Computed properties of EuZrS2F2 (P4mm)

The starting structure is that of TbSF (P4/nmm), with Tb replaced by equal parts of Eu and Zr in one ordered arrangement.

VASP relaxed the cell in PBEsol, with PBE PAW potentials (F, S, Zr_sv, Eu), a 520 eV cutoff, Gaussian smearing of 0.1 eV. A copy was also relaxed with the machine-learned potential SevenNet-0.

Computing times, on virtual CPUs of a shared server
Method | k-points | One run
PBEsol (VASP) | 10×10×5 | 11 min on 8 CPUs
SevenNet-0 | n/a | under 1 s on 1 CPU
One run is the wall time to compute the 6-atom cell from scratch, at fixed geometry with those k-points, plus any analysis of its bands, orbitals and charges, which differs between methods.

A machine-learned potential finds that this structure, once disturbed, distorts and gains at least 38 meV per atom. The formation energy's elemental references include the S8 molecule. PBEsol: The 4f electrons are frozen in the core as in Yb2+, so there are no 4f levels or moments; without U the 4f levels lie too near the Fermi level. The spins were started parallel, and another order may lie lower.

The crystal is tetragonal (P4mm). Its primitive cell in POSCAR format:
EuZrS2F2
1.0
3.6596 0 0
0 3.6596 0
0 0 6.8833
F S Zr Eu
2 2 1 1
Direct
0.5 0 0.9834
0 0.5 0.9834
0.5 0.5 0.6512
0 0 0.3879
0 0 0.7629
0.5 0.5 0.2312

At 0 K, SevenNet-0 finds it unstable, with imaginary vibration in a supercell of 48 atoms (down to 73i cm⁻¹).

Method | Formation energy (eV/atom) | Spin moment per atom (μB) | Volume per atom (Å³) | Bulk modulus (GPa)
PBEsol | −2.651 | 1.11 | 15.36 | n/a
SevenNet-0 | −2.542 | n/a | 16.09 | 102

It has no band gap in PBEsol.